In8AsPS4 (Amm2)

In8AsPS4 was built from Sc4AsS2 (Cmcm) by replacing 50% of the As by P in an ordered pattern, then replacing Sc by In.

Method
VASP relaxed the cell in r2SCAN, with PBE PAW potentials (P, S, As, In_d), a 500 eV cutoff, Gaussian smearing of 0.1 eV. A copy was also relaxed with PBEsol (VASP) and the machine-learned potential MACE-MPA-0.

Computing times, on virtual CPUs of a shared Intel Xeon server
Method | k-points | One run
r2SCAN (VASP) | 9×9×3 | 3.5 min on 16 CPUs
PBEsol (VASP) | 9×9×3 | 2.8 min on 8 CPUs
MACE-MPA-0 | n/a | under 1 s on 1 CPU
One run is the wall time to compute the 14-atom cell from scratch, at fixed geometry with those k-points, plus any analysis of its bands, orbitals and charges, which differs between methods.

A machine-learned potential finds that this structure, once disturbed, distorts and gains at least 45 meV per atom. The formation energy's elemental references include orthorhombic P and the S8 molecule. The density of states is a broadened average over interpolated bands, and can be 20% or more from the value at the Fermi level itself.

Structure
The crystal is orthorhombic (Amm2). Its primitive cell in POSCAR format:
In8AsPS4
1.0
2.0934 -6.9786 0
2.0934 6.9786 0
0 0 12.2741
S In P As
4 8 1 1
Direct
0.6477 0.3523 0.0777
0.3509 0.6491 0.9243
0.3509 0.6491 0.5757
0.6477 0.3523 0.4223
0.0001 0.9999 0.003
0.0001 0.9999 0.497
0.539 0.461 0.25
0.4573 0.5427 0.75
0.7225 0.2775 0.6299
0.2775 0.7225 0.3692
0.2775 0.7225 0.1308
0.7225 0.2775 0.8701
0.9352 0.0648 0.25
0.0712 0.9288 0.75

Stability
At 0 K, MACE-MPA-0 finds it unstable, with imaginary vibration at the zone centre (down to 60i cm⁻¹).

Properties
Method | Formation energy (eV/atom) | Volume per atom (Å³) | Density of states within 0.4 eV of E_F (states/eV per atom)
r2SCAN | −0.308 | 25.62 | 0.23
PBEsol | −0.216 | 24.57 | 0.27
MACE-MPA-0 | −0.202 | 26.37 | n/a

It has no band gap in r2SCAN, and the states at the Fermi level are mainly In s and S p.